Relaxed structures: InAl2

Films of InAl2 with (11-20) faces were cut to different thicknesses. Each has the bulk's composition, and bare surfaces. Indices refer to the conventional cell of the ordered crystal (P-3m1). On the cubic axes of the simpler crystal in which Al and In aren't told apart, (11-20) is of the type {110}. The in-plane lattice was held at the bulk's, and all atoms relaxed.

InAl2 (P-3m1), relaxed in LDA (CP2K):
{"group": "P-3m1", "cell": {"a": 2.99, "c": 7.394}, "sites": [["Al", "2d", "1/3", "2/3", 0.6501], ["In", "1a", 0, 0, 0]]}

The (11-20) surface of InAl2 (P-3m1), 4.5 Å film, relaxed in r2SCAN (VASP):
9
Lattice="5.2122 0 0 0 7.445 0 0 0 16.0081" pbc="T T F"
In 2.606 0 6.197
Al 4.38 2.644 6.619
Al 0.832 4.801 6.619
In 0 0 8.004
Al 1.804 2.5 8.004
Al 3.408 4.945 8.004
Al 4.38 2.644 9.389
Al 0.832 4.801 9.389
In 2.606 0 9.811

The (11-20) surface of InAl2 (P-3m1), 4.5 Å film, relaxed in PBEsol (GPAW):
9
Lattice="5.2102 0 0 0 7.4665 0 0 0 16.0081" pbc="T T F"
In 2.605 0 6.247
Al 4.377 2.629 6.604
Al 0.833 4.838 6.604
In 0 0 8.004
Al 1.806 2.503 8.004
Al 3.405 4.963 8.004
Al 4.377 2.629 9.404
Al 0.833 4.838 9.404
In 2.605 0 9.761

The (11-20) surface of InAl2 (P-3m1), 4.5 Å film, relaxed in LDA (CP2K):
9
Lattice="5.1773 0 0 0 7.3968 0 0 0 16.0081" pbc="T T F"
In 2.589 0 6.272
Al 4.352 2.605 6.621
Al 0.826 4.792 6.621
In 0 0 8.004
Al 1.8 2.488 8.004
Al 3.377 4.909 8.004
Al 4.352 2.605 9.387
Al 0.826 4.792 9.387
In 2.589 0 9.736

The (11-20) surface of InAl2 (P-3m1), 6.0 Å film, relaxed in r2SCAN (VASP):
12
Lattice="5.2122 0 0 0 7.445 0 0 0 17.5122" pbc="T T F"
In 2.606 0 6.182
Al 4.439 2.607 6.808
Al 0.773 4.838 6.808
In 0 0 7.916
Al 1.815 2.56 7.966
Al 3.397 4.885 7.966
Al 4.421 2.56 9.547
Al 0.791 4.885 9.547
In 2.606 0 9.596
Al 1.833 2.607 10.704
Al 3.379 4.838 10.704
In 0 0 11.33

The (11-20) surface of InAl2 (P-3m1), 6.0 Å film, relaxed in PBEsol (GPAW):
12
Lattice="5.2102 0 0 0 7.4665 0 0 0 17.5122" pbc="T T F"
In 2.605 0 6.235
Al 4.425 2.601 6.788
Al 0.785 4.866 6.788
In 0 0 7.918
Al 1.81 2.546 7.954
Al 3.401 4.921 7.954
In 2.605 0 9.595
Al 4.415 2.546 9.558
Al 0.796 4.921 9.558
Al 1.82 2.601 10.724
Al 3.39 4.866 10.724
In 0 0 11.277

The (11-20) surface of InAl2 (P-3m1), 6.0 Å film, relaxed in LDA (CP2K):
12
Lattice="5.1773 0 0 0 7.3968 0 0 0 17.5122" pbc="T T F"
In 2.589 0 6.276
Al 4.409 2.583 6.844
Al 0.769 4.814 6.844
In 0 0 7.92
Al 1.809 2.53 7.944
Al 3.368 4.867 7.944
In 2.589 0 9.593
Al 4.398 2.53 9.568
Al 0.78 4.867 9.568
Al 1.82 2.583 10.668
Al 3.357 4.814 10.668
In 0 0 11.236

The (11-20) surface of InAl2 (P-3m1), 7.5 Å film, relaxed in r2SCAN (VASP):
15
Lattice="5.2122 0 0 0 7.445 0 0 0 19.0163" pbc="T T F"
In 2.606 0 6.152
Al 4.37 2.64 6.843
Al 0.842 4.805 6.843
In 0 0 7.815
Al 1.799 2.55 8.107
Al 3.413 4.895 8.107
In 2.606 0 9.508
Al 4.359 2.6 9.508
Al 0.853 4.845 9.508
Al 1.799 2.55 10.909
Al 3.413 4.895 10.909
In 0 0 11.201
Al 4.37 2.64 12.174
Al 0.842 4.805 12.174
In 2.606 0 12.864

The (11-20) surface of InAl2 (P-3m1), 7.5 Å film, relaxed in PBEsol (GPAW):
15
Lattice="5.2102 0 0 0 7.4665 0 0 0 19.0163" pbc="T T F"
In 2.605 0 6.228
Al 4.355 2.637 6.821
Al 0.855 4.83 6.821
In 0 0 7.843
Al 1.791 2.551 8.098
Al 3.419 4.916 8.098
In 2.605 0 9.508
Al 4.362 2.594 9.508
Al 0.848 4.872 9.508
Al 1.791 2.551 10.918
Al 3.419 4.916 10.918
In 0 0 11.173
Al 4.355 2.637 12.195
Al 0.855 4.83 12.195
In 2.605 0 12.788

The (11-20) surface of InAl2 (P-3m1), 7.5 Å film, relaxed in LDA (CP2K):
15
Lattice="5.1773 0 0 0 7.3968 0 0 0 19.0163" pbc="T T F"
In 2.589 0 6.266
Al 4.332 2.617 6.864
Al 0.845 4.78 6.864
In 0 0 7.85
Al 1.783 2.535 8.117
Al 3.394 4.861 8.117
In 2.589 0 9.508
Al 4.329 2.584 9.508
Al 0.848 4.813 9.508
Al 1.783 2.535 10.9
Al 3.394 4.861 10.9
In 0 0 11.166
Al 4.332 2.617 12.153
Al 0.845 4.78 12.153
In 2.589 0 12.751
